Relaxed structures: Rh3Pd3Zn3InGa2

Hydrostatic pressure was applied to Rh3Pd3Zn3InGa2. The atoms and the lattice relaxed at each pressure.

Rh3Pd3Zn3InGa2 (Cmm2), at 2 GPa, relaxed in r2SCAN:
{"group": "Cmm2", "cell": {"a": 4.356, "b": 13.075, "c": 5.952}, "sites": [["Ga", "4e", 0, 0.1657, 0.2277], ["In", "2b", 0, 0.5, 0.2425], ["Pd", "2a", 0, 0, 0.5013], ["Pd", "4e", 0, 0.3266, 0.4921], ["Rh", "2a", 0, 0, 0.9887], ["Rh", "4e", 0, 0.3288, 0.9931], ["Zn", "2b", 0, 0.5, 0.7484], ["Zn", "4e", 0, 0.1651, 0.7465]]}

Rh3Pd3Zn3InGa2 (Cmm2), at 2 GPa, relaxed in PBEsol:
{"group": "Cmm2", "cell": {"a": 4.342, "b": 13.035, "c": 5.91}, "sites": [["Ga", "4e", 0, 0.1655, 0.2292], ["In", "2b", 0, 0.5, 0.2425], ["Pd", "2a", 0, 0, 0.5011], ["Pd", "4e", 0, 0.3266, 0.4924], ["Rh", "2a", 0, 0, 0.9882], ["Rh", "4e", 0, 0.3287, 0.9928], ["Zn", "2b", 0, 0.5, 0.7476], ["Zn", "4e", 0, 0.165, 0.7459]]}

Rh3Pd3Zn3InGa2 (Cmm2), at 2 GPa, relaxed in HSEsol:
{"group": "Cmm2", "cell": {"a": 4.316, "b": 12.953, "c": 5.918}, "sites": [["Ga", "4e", 0, 0.1659, 0.7726], ["In", "2b", 0, 0.5, 0.7578], ["Pd", "2a", 0, 0, 0.5], ["Pd", "4e", 0, 0.3269, 0.5089], ["Rh", "2a", 0, 0, 0.01], ["Rh", "4e", 0, 0.3291, 0.0059], ["Zn", "2b", 0, 0.5, 0.2512], ["Zn", "4e", 0, 0.1652, 0.2532]]}

Rh3Pd3Zn3InGa2 (Cmm2), at 4 GPa, relaxed in r2SCAN:
{"group": "Cmm2", "cell": {"a": 4.34, "b": 13.027, "c": 5.931}, "sites": [["Ga", "4e", 0, 0.1657, 0.2282], ["In", "2b", 0, 0.5, 0.2425], ["Pd", "2a", 0, 0, 0.5013], ["Pd", "4e", 0, 0.3267, 0.4923], ["Rh", "2a", 0, 0, 0.9885], ["Rh", "4e", 0, 0.3289, 0.9929], ["Zn", "2b", 0, 0.5, 0.7481], ["Zn", "4e", 0, 0.1651, 0.7463]]}

Rh3Pd3Zn3InGa2 (Cmm2), at 4 GPa, relaxed in PBEsol:
{"group": "Cmm2", "cell": {"a": 4.327, "b": 12.989, "c": 5.89}, "sites": [["Ga", "4e", 0, 0.1655, 0.2296], ["In", "2b", 0, 0.5, 0.2425], ["Pd", "2a", 0, 0, 0.5011], ["Pd", "4e", 0, 0.3267, 0.4925], ["Rh", "2a", 0, 0, 0.988], ["Rh", "4e", 0, 0.3287, 0.9926], ["Zn", "2b", 0, 0.5, 0.7473], ["Zn", "4e", 0, 0.165, 0.7457]]}

Rh3Pd3Zn3InGa2 (Cmm2), at 4 GPa, relaxed in HSEsol:
{"group": "Cmm2", "cell": {"a": 4.302, "b": 12.91, "c": 5.898}, "sites": [["Ga", "4e", 0, 0.1659, 0.2279], ["In", "2b", 0, 0.5, 0.2422], ["Pd", "2a", 0, 0, 0.5], ["Pd", "4e", 0, 0.327, 0.4913], ["Rh", "2a", 0, 0, 0.9898], ["Rh", "4e", 0, 0.3291, 0.9939], ["Zn", "2b", 0, 0.5, 0.7485], ["Zn", "4e", 0, 0.1652, 0.7466]]}

Rh3Pd3Zn3InGa2 (Cmm2), at 8 GPa, relaxed in r2SCAN:
{"group": "Cmm2", "cell": {"a": 4.311, "b": 12.939, "c": 5.895}, "sites": [["Ga", "4e", 0, 0.1657, 0.229], ["In", "2b", 0, 0.5, 0.2425], ["Pd", "2a", 0, 0, 0.5012], ["Pd", "4e", 0, 0.3269, 0.4927], ["Rh", "2a", 0, 0, 0.9881], ["Rh", "4e", 0, 0.3289, 0.9925], ["Zn", "2b", 0, 0.5, 0.7476], ["Zn", "4e", 0, 0.1651, 0.746]]}

Rh3Pd3Zn3InGa2 (Cmm2), at 8 GPa, relaxed in PBEsol:
{"group": "Cmm2", "cell": {"a": 4.299, "b": 12.903, "c": 5.855}, "sites": [["Ga", "4e", 0, 0.1655, 0.2303], ["In", "2b", 0, 0.5, 0.2425], ["Pd", "2a", 0, 0, 0.501], ["Pd", "4e", 0, 0.3268, 0.4928], ["Rh", "2a", 0, 0, 0.9877], ["Rh", "4e", 0, 0.3288, 0.9922], ["Zn", "2b", 0, 0.5, 0.7469], ["Zn", "4e", 0, 0.165, 0.7455]]}

Rh3Pd3Zn3InGa2 (Cmm2), at 8 GPa, relaxed in HSEsol:
{"group": "Cmm2", "cell": {"a": 4.275, "b": 12.829, "c": 5.863}, "sites": [["Ga", "4e", 0, 0.1658, 0.2285], ["In", "2b", 0, 0.5, 0.2423], ["Pd", "2a", 0, 0, 0.5001], ["Pd", "4e", 0, 0.3271, 0.4916], ["Rh", "2a", 0, 0, 0.9894], ["Rh", "4e", 0, 0.3292, 0.9935], ["Zn", "2b", 0, 0.5, 0.7481], ["Zn", "4e", 0, 0.1652, 0.7464]]}

Rh3Pd3Zn3InGa2 (Cmm2), at 8 GPa, relaxed in HSE06:
{"group": "Cmm2", "cell": {"a": 4.313, "b": 12.943, "c": 5.916}, "sites": [["Ga", "4e", 0, 0.1659, 0.2278], ["In", "2b", 0, 0.5, 0.242], ["Pd", "2a", 0, 0, 0.4998], ["Pd", "4e", 0, 0.3271, 0.4912], ["Rh", "2a", 0, 0, 0.9899], ["Rh", "4e", 0, 0.3292, 0.9941], ["Zn", "2b", 0, 0.5, 0.7485], ["Zn", "4e", 0, 0.1652, 0.7467]]}
